Relaxed structures: CuHFCl

Sheets with different numbers of (0001) layers were taken from layered CuHFCl, stacked as in the bulk. Indices refer to the conventional cell of the ordered crystal (R3m). Each sheet stands free in vacuum, and its atoms and in-plane lattice relaxed.

CuHFCl (R3m), relaxed in PBE+D3(BJ):
{"group": "R3m", "cell": {"a": 3.853, "c": 16.265}, "sites": [["Cl", "3a", 0, 0, 0.3861], ["Cu", "3a", 0, 0, 0.032], ["F", "3a", 0, 0, 0.5703], ["H", "3a", 0, 0, 0.5115]]}

A sheet of CuHFCl (R3m), 2 layers, relaxed in PBE+D3(BJ):
8
Lattice="3.8845 0 0 -1.9422 3.3641 0 0 0 21.8575" pbc="T T F"
Cu 0 0 6.507
Cl 0 2.243 6.466
H 0 2.243 8.715
F 0 2.243 9.654
Cl 0 0 12.299
Cu 1.942 1.121 12.304
H 0 0 14.636
F 0 0 15.567

A sheet of CuHFCl (R3m), 3 layers, relaxed in PBE+D3(BJ):
12
Lattice="3.8814 0 0 -1.9407 3.3614 0 0 0 27.3668" pbc="T T F"
Cu 0 0 6.529
Cl 0 2.241 6.529
H 0 2.241 8.719
F 0 2.241 9.663
Cu 1.941 1.12 12.037
Cl 0 0 12.215
H 0 0 14.365
F 0 0 15.31
Cl 1.941 1.12 17.841
Cu 0 2.241 17.751
H 1.941 1.12 20.194
F 1.941 1.12 21.125

A sheet of CuHFCl (R3m), 4 layers, relaxed in PBE+D3(BJ):
16
Lattice="3.877 0 0 -1.9385 3.3575 0 0 0 32.8762" pbc="T T F"
Cu 0 0 6.567
Cl 0 2.238 6.583
H 0 2.238 8.752
F 0 2.238 9.697
Cu 1.938 1.119 11.991
Cl 0 0 12.214
H 0 0 14.332
F 0 0 15.279
Cu 0 2.238 17.569
Cl 1.938 1.119 17.793
H 1.938 1.119 19.912
F 1.938 1.119 20.859
Cu 0 0 23.217
Cl 0 2.238 23.351
H 0 2.238 25.699
F 0 2.238 26.63
